Orthorhombic MgSnN2 from first principles

This crystal was built from MgGeN2 (Ima2; itself made from SnGeN2 by substitution) by replacing Ge by Sn.

PBE: plane-wave DFT (VASP), gave the structure
PET-OMat-S: machine-learned potential, relaxed for itself

Computing times, on virtual CPUs of a shared server
Method | k-points | One run
PBE (VASP) | 7×7×7 | 3.4 min on 1 CPU
MS2 (VASP) | 7×7×7 | 11 min on 1 CPU
PET-OMat-S | n/a | under 1 s on 1 CPU
One run is the wall time to compute the 8-atom cell from scratch, at fixed geometry with those k-points, plus any analysis of its bands, orbitals and charges, which differs between methods.

A machine-learned potential finds that this structure, once disturbed, distorts and gains at least 172 meV per atom.

The crystal is orthorhombic, Ima2 (No. 46), with a = 5.863 Å, b = 8.291 Å, c = 5.718 Å. Its sites are N 4b (1/4, 0.364, 0.396), 4a (0, 0, 0.428); Mg 4b (1/4, 0.553, 0.174); Sn 4b (1/4, 0.133, 0.252). Mg has 3 N at 2.01 to 2.08 Å; Sn has 4 N at 2.04 to 2.09 Å.

Property | PBE | PET-OMat-S
Formation energy (eV/atom) | 0.033 | −0.018
Volume per atom (Å³) | 17.37 | 17.32

It has no band gap in PBE.

At 0 K, PET-OMat-S finds it unstable, with imaginary vibration at the zone centre (down to 203i cm⁻¹). In PBE it is unstable against its elements.